LaYGa2O6 (R32)

This crystal was modelled from LaYAl2O6 (R32; itself made from YAlO3 by substitution) by replacing Al by Sc, then replacing Sc by Ga.

Method
VASP relaxed the cell in PBE, with PBE PAW potentials (O, Ga_d, Y_sv, La), a 520 eV cutoff, Gaussian smearing of 0.02 eV. That geometry also served for the hybrid HSE06 (VASP). A copy was also relaxed with the machine-learned potential MACE-MPA-0.

Computing times, on virtual CPUs of a shared server
Method | k-points | One run
PBE (VASP) | 6×6×6 | not given
r2SCAN (GPAW) | 6×6×6 | 26 min on 4 CPUs
HSE06 (VASP) | 3×3×3 | not given
MACE-MPA-0 | n/a | under 1 s on 1 CPU
One run is the wall time to compute the 10-atom cell from scratch, at fixed geometry with those k-points, plus any analysis of its bands, orbitals and charges, which differs between methods.

A machine-learned potential finds that this structure, once disturbed, distorts and gains at least 7 meV per atom. The HSE06 k-mesh misses a band edge, which was reached by a step of 0.08 eV along the PBE bands.

Structure
data_LaYGa2O6
_symmetry_space_group_name_H-M 'R32'
_symmetry_Int_Tables_number 155
_cell_length_a 5.546
_cell_length_b 5.546
_cell_length_c 13.292
_cell_angle_alpha 90
_cell_angle_beta 90
_cell_angle_gamma 120
loop_
_atom_site_label
_atom_site_fract_x
_atom_site_fract_y
_atom_site_fract_z
O1 0 0.4048 0.5
O2 0 0.5733 0
Ga1 0 0 0.2499
Y1 0 0 0.5
La1 0 0 0

Properties
Property | PBE | HSE06 | MACE-MPA-0
Band gap (eV) | 3.49 | 5.22 | n/a
Formation energy (eV/atom) | −2.654 | n/a | −2.809
Volume per atom (Å³) | 11.80 | n/a | 11.78
Harmonic-mean electron mass (m_e) | 0.486 | n/a | n/a
Highest TO phonon at Γ (cm⁻¹) | 665 | n/a | 672

In PBE the gap is nearly direct; the valence edge is mainly O p; the conduction edge is mainly Ga s and O s.

Stability
At 0 K, PBE finds it unstable, with imaginary vibration at the zone centre (down to 117i cm⁻¹).